Relaxed structures: GaAl7N8

Hydrostatic pressure was applied to GaAl7N8. The atoms and the lattice relaxed at each pressure.

GaAl7N8 (Cm), relaxed in PBEsol (VASP):
{"group": "Cm", "cell": {"a": 11.391, "b": 3.122, "c": 10.809, "beta": 118.32}, "sites": [["Al", "2a", 0.0005, 0, 0.6682], ["Al", "2a", 0.2472, 0.5, 0.2068], ["Al", "2a", 0.2494, 0, 0.9581], ["Al", "2a", 0.2508, 0.5, 0.7093], ["Al", "2a", 0.2512, 0, 0.4585], ["Al", "2a", 0.4988, 0.5, 0.1649], ["Al", "2a", 0.4995, 0, 0.9164], ["Ga", "2a", 0.0008, 0.5, 0.4168], ["N", "2a", 0.189, 0, 0.2616], ["N", "2a", 0.1895, 0.5, 0.011], ["N", "2a", 0.1908, 0, 0.762], ["N", "2a", 0.1953, 0.5, 0.5143], ["N", "2a", 0.4363, 0.5, 0.2979], ["N", "2a", 0.4398, 0, 0.0527], ["N", "2a", 0.4404, 0, 0.5571], ["N", "2a", 0.4408, 0.5, 0.8045]]}

GaAl7N8 (Cm), at 2.5 GPa, relaxed in PBEsol (VASP):
{"group": "Cm", "cell": {"a": 11.341, "b": 3.11, "c": 10.768, "beta": 118.34}, "sites": [["Al", "2a", 0.0006, 0.5, 0.0837], ["Al", "2a", 0.0013, 0, 0.8352], ["Al", "2a", 0.2489, 0.5, 0.5416], ["Al", "2a", 0.2492, 0, 0.2907], ["Al", "2a", 0.2507, 0.5, 0.0419], ["Al", "2a", 0.2529, 0, 0.7932], ["Al", "2a", 0.4995, 0.5, 0.3318], ["Ga", "2a", 0.4992, 0, 0.5832], ["N", "2a", 0.0591, 0, 0.1955], ["N", "2a", 0.0595, 0.5, 0.4429], ["N", "2a", 0.0602, 0.5, 0.9473], ["N", "2a", 0.0638, 0, 0.7021], ["N", "2a", 0.3046, 0, 0.4856], ["N", "2a", 0.3092, 0.5, 0.238], ["N", "2a", 0.3105, 0, 0.989], ["N", "2a", 0.311, 0.5, 0.7384]]}

GaAl7N8 (Cm), at 5 GPa, relaxed in PBEsol (VASP):
{"group": "Cm", "cell": {"a": 11.294, "b": 3.099, "c": 10.728, "beta": 118.35}, "sites": [["Al", "2a", 0.0006, 0.5, 0.0837], ["Al", "2a", 0.0013, 0, 0.8352], ["Al", "2a", 0.2489, 0.5, 0.5416], ["Al", "2a", 0.2493, 0, 0.2907], ["Al", "2a", 0.2508, 0.5, 0.0419], ["Al", "2a", 0.253, 0, 0.7933], ["Al", "2a", 0.4995, 0.5, 0.3318], ["Ga", "2a", 0.4991, 0, 0.5832], ["N", "2a", 0.0591, 0, 0.1954], ["N", "2a", 0.0594, 0.5, 0.4429], ["N", "2a", 0.0601, 0.5, 0.9473], ["N", "2a", 0.0638, 0, 0.7021], ["N", "2a", 0.3045, 0, 0.4856], ["N", "2a", 0.3091, 0.5, 0.238], ["N", "2a", 0.3104, 0, 0.9889], ["N", "2a", 0.311, 0.5, 0.7384]]}

GaAl7N8 (Cm), at 7.5 GPa, relaxed in PBEsol (VASP):
{"group": "Cm", "cell": {"a": 11.249, "b": 3.088, "c": 10.691, "beta": 118.37}, "sites": [["Al", "2a", 0.0007, 0.5, 0.0837], ["Al", "2a", 0.0014, 0, 0.8353], ["Al", "2a", 0.2489, 0.5, 0.5416], ["Al", "2a", 0.2493, 0, 0.2907], ["Al", "2a", 0.2508, 0.5, 0.0419], ["Al", "2a", 0.2532, 0, 0.7933], ["Al", "2a", 0.4995, 0.5, 0.3318], ["Ga", "2a", 0.4991, 0, 0.5832], ["N", "2a", 0.059, 0, 0.1954], ["N", "2a", 0.0593, 0.5, 0.4428], ["N", "2a", 0.0601, 0.5, 0.9473], ["N", "2a", 0.0638, 0, 0.7021], ["N", "2a", 0.3043, 0, 0.4855], ["N", "2a", 0.3091, 0.5, 0.2379], ["N", "2a", 0.3104, 0, 0.9889], ["N", "2a", 0.3111, 0.5, 0.7383]]}
